Relaxed structures: PbSi3Ge4

Shear strain was applied to PbSi3Ge4 between [001] and [010]. The strain is the decrease of the right angle between them, in hundredths of a radian. Indices refer to the conventional cell of the ordered crystal (Amm2). On the cubic axes of the simpler crystal in which Si and Pb aren't told apart, [001] is of the type <100> and [010] is of the type <110>. Only the atoms relaxed in the strained cells.

PbSi3Ge4 (Amm2), +2.25% shear strain between [001] and [010], relaxed in PBE (VASP):
{"group": "Pm", "cell": {"a": 7.065, "b": 4.064, "c": 7.217, "beta": 109.58}, "sites": [["Ge", "1a", 0.4002, 0, 0.1366], ["Ge", "1a", 0.8653, 0, 0.5996], ["Ge", "1b", 0.3777, 0.5, 0.6263], ["Ge", "1b", 0.8581, 0.5, 0.1452], ["Pb", "1a", 0.0001, 0, 0.9941], ["Si", "1a", 0.4994, 0, 0.4976], ["Si", "1b", 0.5001, 0.5, 0.0023], ["Si", "1b", 0.9992, 0.5, 0.4982]]}

PbSi3Ge4 (Amm2), +4.5% shear strain between [001] and [010], relaxed in PBE (VASP):
{"group": "Pm", "cell": {"a": 6.99, "b": 4.064, "c": 7.293, "beta": 109.59}, "sites": [["Ge", "1a", 0.4002, 0, 0.1375], ["Ge", "1a", 0.8657, 0, 0.599], ["Ge", "1b", 0.3794, 0.5, 0.628], ["Ge", "1b", 0.8602, 0.5, 0.1474], ["Pb", "1a", 0.9972, 0, 0.9908], ["Si", "1a", 0.4976, 0, 0.4964], ["Si", "1b", 0.4998, 0.5, 0.0031], ["Si", "1b", 0.9998, 0.5, 0.4979]]}

PbSi3Ge4 (Amm2), +6.75% shear strain between [001] and [010], relaxed in PBE (VASP):
{"group": "Pm", "cell": {"a": 6.914, "b": 4.064, "c": 7.369, "beta": 109.62}, "sites": [["Ge", "1a", 0.4007, 0, 0.1386], ["Ge", "1a", 0.8664, 0, 0.5987], ["Ge", "1b", 0.381, 0.5, 0.6291], ["Ge", "1b", 0.8625, 0.5, 0.1492], ["Pb", "1a", 0.9945, 0, 0.9881], ["Si", "1a", 0.4958, 0, 0.4952], ["Si", "1b", 0, 0.5, 0.4974], ["Si", "1b", 0.4992, 0.5, 0.0036]]}
